Relaxed structures from a DFT study of Ta on C's site in SiC (F-43m); Ta relaxed off the site, like an interstitial beside a vacancy

They can include metastable forms, forms that only their symmetry keeps from distorting, and reference structures, such as a clean host or a free molecule. Many lattices were held, and may come from another functional.

A supercell with the defect (31 C, 32 Si and 1 Ta atoms, charge +3), relaxed in r2SCAN:
64
Lattice="0 8.7081 0 -8.7081 0 0 0 0 8.7081" pbc="T T T"
Si -8.643 0.068 0.066
C -1.189 3.335 1.05
C -5.376 7.522 1.05
C -3.254 1.076 1.074
C -5.438 3.273 1.079
C -3.267 5.444 1.072
C -7.635 5.456 1.074
C -1.063 7.648 1.109
Ta -6.824 1.888 1.886
Si -4.221 2.18 2.179
Si -0.4 2.225 2.224
Si -2.216 4.4 2.176
Si -6.53 4.49 2.179
Si -4.31 6.495 2.176
Si -0.038 6.511 2.182
Si -6.485 8.311 2.225
Si -2.2 8.673 2.182
C -5.438 1.08 3.272
C -1.189 1.051 3.334
C -7.631 3.273 3.272
C -3.257 3.282 3.281
C -1.112 5.439 3.265
C -5.429 5.454 3.281
C -7.66 7.522 3.334
C -3.271 7.599 3.265
Si -2.216 2.177 4.399
Si -4.346 4.365 4.364
Si -0.05 4.376 4.375
Si -6.534 6.495 4.399
Si -2.177 6.533 4.371
Si -4.335 8.661 4.375
Si -0.017 8.694 4.37
Si -6.53 2.181 4.488
C -3.267 1.074 5.442
C -1.112 3.267 5.438
C -7.637 5.444 5.442
C -3.265 5.446 5.445
C -5.444 7.599 5.438
C -7.635 1.076 5.455
C -5.429 3.282 5.452
C -1.089 7.622 5.456
Si -4.31 2.177 6.494
Si -0.038 2.183 6.51
Si -6.534 4.4 6.494
Si -2.177 4.373 6.532
Si -4.338 6.533 6.532
Si -6.528 8.673 6.51
Si -0.006 6.552 6.55
Si -2.159 8.705 6.55
C -5.376 1.051 7.52
C -7.66 3.335 7.52
C -1.063 1.11 7.647
C -3.271 3.267 7.598
C -5.444 5.439 7.598
C -1.089 5.457 7.621
C -7.601 7.648 7.647
C -3.254 7.622 7.621
Si -6.485 2.226 8.309
Si -2.2 2.183 8.672
Si -4.335 4.376 8.659
Si -0.017 4.371 8.693
Si -6.528 6.511 8.672
Si -2.159 6.552 8.704
Si -4.34 8.694 8.693

A supercell with the defect (107 C, 108 Si and 1 Ta atoms, charge +3), relaxed in r2SCAN:
216
Lattice="0 13.0622 0 -13.0622 0 0 0 0 13.0622" pbc="T T T"
Si -2.164 10.899 0.003
Si -13.005 0.057 0.056
C -7.599 1.073 1.072
C -3.273 1.089 1.088
C -9.79 3.272 1.08
C -5.445 3.266 1.082
C -1.198 3.347 1.054
C -7.627 5.436 1.08
C -11.989 5.464 1.072
C -3.298 5.47 1.079
C -9.796 7.618 1.082
C -5.442 7.62 1.081
C -1.098 7.623 1.084
C -11.973 9.79 1.088
C -7.592 9.765 1.079
C -3.258 9.804 1.088
C -9.715 11.864 1.054
C -5.439 11.965 1.084
C -1.06 12.003 1.119
Ta -11.177 1.886 1.885
Si -8.56 2.18 2.178
Si -4.363 2.178 2.177
Si -0.41 2.23 2.229
Si -6.514 4.369 2.166
Si -2.248 4.412 2.183
Si -10.883 4.502 2.178
Si -8.693 6.549 2.166
Si -4.369 6.546 2.175
Si -0.022 6.553 2.178
Si -10.884 8.699 2.177
Si -6.516 8.694 2.175
Si -2.191 8.703 2.177
Si -8.65 10.814 2.183
Si -0.028 10.839 2.185
Si -4.359 10.871 2.177
Si -10.833 12.653 2.229
Si -6.509 13.04 2.178
Si -2.223 13.035 2.185
C -9.79 1.08 3.271
C -5.445 1.083 3.266
C -1.198 1.054 3.347
C -11.982 3.273 3.271
C -7.598 3.28 3.279
C -3.284 3.272 3.272
C -5.447 5.448 3.264
C -9.782 5.465 3.279
C -1.106 5.451 3.26
C -11.979 7.617 3.266
C -7.614 7.615 3.264
C -3.275 7.619 3.265
C -9.79 9.778 3.272
C -5.443 9.787 3.265
C -1.106 9.778 3.274
C -12.008 11.864 3.347
C -7.611 11.957 3.26
C -3.285 11.956 3.274
Si -6.514 2.168 4.368
Si -2.248 2.184 4.411
Si -8.697 4.365 4.364
Si -4.369 4.363 4.362
Si -0.057 4.38 4.379
Si -10.894 6.549 4.368
Si -6.529 6.533 4.357
Si -2.195 6.542 4.363
Si -8.7 8.693 4.362
Si -4.357 8.705 4.36
Si -0.011 8.698 4.364
Si -10.878 10.814 4.411
Si -6.52 10.867 4.363
Si -2.19 10.872 4.362
Si -8.682 13.005 4.379
Si -0.022 13.04 4.38
Si -4.364 13.052 4.364
Si -10.884 2.179 4.502
C -7.626 1.081 5.435
C -5.447 3.265 5.447
C -11.981 5.436 5.435
C -7.62 5.443 5.442
C -3.275 5.444 5.444
C -9.798 7.615 5.447
C -5.445 7.617 5.443
C -1.098 7.617 5.447
C -7.618 9.787 5.444
C -3.27 9.792 5.449
C -5.445 11.964 5.447
C -11.99 1.072 5.463
C -3.298 1.08 5.47
C -9.783 3.28 5.464
C -1.106 3.261 5.451
C -11.983 9.764 5.47
C -9.802 11.956 5.451
C -1.1 11.963 5.452
Si -8.693 2.168 6.548
Si -4.369 2.176 6.546
Si -10.895 4.369 6.548
Si -6.529 4.358 6.532
Si -2.195 4.364 6.541
Si -8.705 6.533 6.532
Si -4.358 6.536 6.535
Si -0.014 6.538 6.537
Si -10.886 8.694 6.546
Si -6.527 8.704 6.535
Si -2.183 8.709 6.539
Si -8.698 10.867 6.541
Si -4.353 10.879 6.539
Si -0.007 10.872 6.542
Si -6.525 13.048 6.537
Si -2.19 13.055 6.542
Si -0.022 2.179 6.552
Si -10.884 13.04 6.552
C -9.796 1.083 7.617
C -5.442 1.083 7.62
C -1.098 1.084 7.623
C -11.979 3.266 7.617
C -7.614 3.264 7.614
C -3.275 3.266 7.619
C -9.798 5.448 7.614
C -5.445 5.444 7.617
C -1.098 5.447 7.617
C -11.98 7.62 7.62
C -7.619 7.617 7.617
C -3.269 7.621 7.621
C -9.796 9.787 7.619
C -5.441 9.793 7.621
C -1.094 9.797 7.628
C -11.978 11.964 7.623
C -7.615 11.964 7.617
C -3.266 11.969 7.628
Si -10.884 2.178 8.698
Si -6.516 2.176 8.693
Si -2.191 2.178 8.702
Si -8.699 4.363 8.692
Si -4.357 4.361 8.705
Si -0.01 4.365 8.697
Si -10.886 6.546 8.693
Si -6.526 6.536 8.703
Si -2.183 6.54 8.708
Si -8.702 8.705 8.705
Si -4.352 8.711 8.71
Si -0.005 8.713 8.713
Si -10.884 10.871 8.702
Si -6.523 10.879 8.708
Si -2.177 10.886 8.717
Si -8.697 13.052 8.697
Si -4.349 13.057 8.713
Si -0.005 13.057 8.706
C -11.973 1.089 9.789
C -7.592 1.08 9.764
C -3.258 1.089 9.804
C -9.79 3.272 9.778
C -5.444 3.266 9.786
C -1.106 3.274 9.777
C -7.618 5.444 9.787
C -3.27 5.449 9.792
C -11.982 5.47 9.764
C -9.796 7.619 9.786
C -5.441 7.621 9.793
C -1.094 7.628 9.797
C -11.973 9.804 9.804
C -7.614 9.792 9.792
C -3.262 9.8 9.8
C -9.788 11.957 9.777
C -5.435 11.969 9.797
C -1.081 11.981 9.809
Si -8.651 2.185 10.813
Si -0.028 2.186 10.838
Si -10.878 4.412 10.813
Si -10.876 13.035 10.838
Si -2.164 0.003 10.898
Si -4.359 2.178 10.87
Si -6.52 4.364 10.866
Si -2.19 4.362 10.872
Si -8.698 6.542 10.866
Si -4.353 6.54 10.878
Si -0.007 6.543 10.871
Si -10.884 8.703 10.87
Si -6.522 8.709 10.878
Si -2.177 8.718 10.885
Si -13.059 10.898 10.898
Si -8.7 10.873 10.872
Si -4.344 10.886 10.885
Si -6.519 13.055 10.871
C -9.716 1.055 11.864
C -12.007 3.346 11.864
C -5.439 1.085 11.964
C -1.06 1.12 12.002
C -7.611 3.261 11.956
C -3.284 3.274 11.956
C -5.445 5.447 11.964
C -9.801 5.451 11.956
C -1.099 5.452 11.962
C -11.978 7.623 11.964
C -7.615 7.617 11.964
C -3.265 7.628 11.968
C -9.788 9.778 11.956
C -5.435 9.797 11.968
C -1.081 9.809 11.981
C -11.942 12.003 12.002
C -7.61 11.963 11.962
C -3.253 11.981 11.981
Si -10.834 2.228 12.652
Si -6.509 2.179 13.039
Si -2.223 2.186 13.034
Si -8.683 4.38 13.006
Si -0.021 4.38 13.04
Si -6.525 6.537 13.048
Si -10.883 6.553 13.039
Si -10.876 10.839 13.034
Si -8.682 13.041 13.04
Si -4.364 4.365 13.051
Si -2.19 6.543 13.054
Si -8.697 8.698 13.051
Si -4.349 8.713 13.056
Si -0.005 8.706 13.056
Si -6.519 10.873 13.054
Si -4.356 13.057 13.056

A supercell with the defect (31 C, 32 Si and 1 Ta atoms, charge +3), relaxed in HSE06 with r2SCAN's correction to the forces for the k-mesh:
64
Lattice="0 8.6873 0 -8.6873 0 0 0 0 8.6873" pbc="T T T"
Si -8.619 0.068 0.065
C -1.19 3.323 1.043
C -5.364 7.498 1.043
C -3.248 1.068 1.068
C -5.432 3.255 1.068
C -7.62 5.44 1.068
C -3.262 5.426 1.065
C -1.06 7.628 1.103
Ta -6.805 1.883 1.883
Si -4.21 2.172 2.169
Si -0.401 2.213 2.209
Si -2.211 4.387 2.164
Si -6.515 4.478 2.169
Si -4.3 6.476 2.164
Si -0.038 6.493 2.172
Si -6.474 8.287 2.21
Si -2.195 8.649 2.172
C -1.189 1.043 3.323
C -5.432 1.069 3.255
C -7.618 3.256 3.255
C -3.252 3.27 3.269
C -5.418 5.436 3.269
C -1.112 5.421 3.253
C -7.644 7.498 3.323
C -3.266 7.576 3.253
Si -4.335 4.353 4.348
Si -2.212 2.169 4.383
Si -0.051 4.362 4.358
Si -6.519 6.476 4.383
Si -2.172 6.516 4.356
Si -4.326 8.636 4.358
Si -0.017 8.671 4.353
Si -6.515 2.173 4.474
C -7.619 1.068 5.439
C -3.262 1.065 5.425
C -5.418 3.27 5.436
C -1.112 3.254 5.421
C -7.623 5.426 5.425
C -3.259 5.429 5.428
C -5.434 7.576 5.421
C -1.088 7.6 5.439
Si -4.3 2.169 6.472
Si -0.038 2.176 6.489
Si -6.519 4.388 6.472
Si -2.172 4.36 6.511
Si -4.328 6.516 6.512
Si -0.005 6.534 6.53
Si -6.512 8.649 6.489
Si -2.153 8.683 6.53
C -5.364 1.043 7.498
C -7.645 3.324 7.498
C -1.059 1.103 7.628
C -3.266 3.254 7.576
C -5.434 5.422 7.576
C -1.088 5.44 7.6
C -7.585 7.628 7.628
C -3.248 7.6 7.6
Si -6.472 2.215 8.282
Si -2.195 2.176 8.645
Si -4.326 4.362 8.632
Si -6.512 6.493 8.645
Si -0.017 4.357 8.667
Si -2.154 6.534 8.679
Si -4.331 8.67 8.667

A supercell with the defect (31 C, 32 Si and 1 Ta atoms, charge +3), relaxed in PBEsol with r2SCAN's correction to the forces for the k-mesh:
64
Lattice="0 8.7165 0 -8.7165 0 0 0 0 8.7165" pbc="T T T"
Si -8.633 0.084 0.08
C -1.195 3.337 1.044
C -5.379 7.522 1.044
C -3.258 1.071 1.07
C -5.451 3.265 1.072
C -3.273 5.444 1.067
C -7.646 5.459 1.07
C -1.061 7.656 1.105
Ta -6.823 1.894 1.895
Si -4.225 2.178 2.174
Si -0.404 2.216 2.212
Si -2.219 4.402 2.172
Si -6.539 4.492 2.174
Si -4.315 6.497 2.172
Si -0.04 6.515 2.177
Si -6.5 8.314 2.213
Si -2.202 8.677 2.177
C -1.196 1.044 3.337
C -5.45 1.073 3.266
C -7.643 3.267 3.266
C -3.263 3.28 3.28
C -1.116 5.44 3.264
C -5.436 5.454 3.28
C -7.673 7.521 3.337
C -3.277 7.601 3.264
Si -2.22 2.176 4.398
Si -4.35 4.367 4.362
Si -0.053 4.376 4.372
Si -6.54 6.497 4.398
Si -2.179 6.538 4.371
Si -4.341 8.664 4.372
Si -0.017 8.699 4.367
Si -6.539 2.178 4.488
C -3.273 1.068 5.444
C -1.116 3.265 5.44
C -7.649 5.444 5.444
C -3.27 5.447 5.446
C -5.452 7.6 5.44
C -7.647 1.07 5.458
C -5.436 3.281 5.453
C -1.092 7.625 5.459
Si -4.315 2.176 6.493
Si -0.04 2.182 6.511
Si -6.54 4.402 6.493
Si -2.179 4.375 6.534
Si -4.342 6.538 6.534
Si -6.535 8.677 6.511
Si -0.004 6.559 6.555
Si -2.158 8.713 6.554
C -5.38 1.045 7.521
C -7.672 3.337 7.521
C -3.277 3.265 7.6
C -5.452 5.44 7.6
C -1.091 5.459 7.625
C -3.258 7.626 7.625
C -1.061 1.105 7.656
C -7.612 7.656 7.656
Si -6.497 2.22 8.311
Si -2.202 2.182 8.673
Si -4.341 4.375 8.66
Si -0.017 4.371 8.695
Si -6.535 6.515 8.673
Si -2.158 6.559 8.708
Si -4.346 8.7 8.695
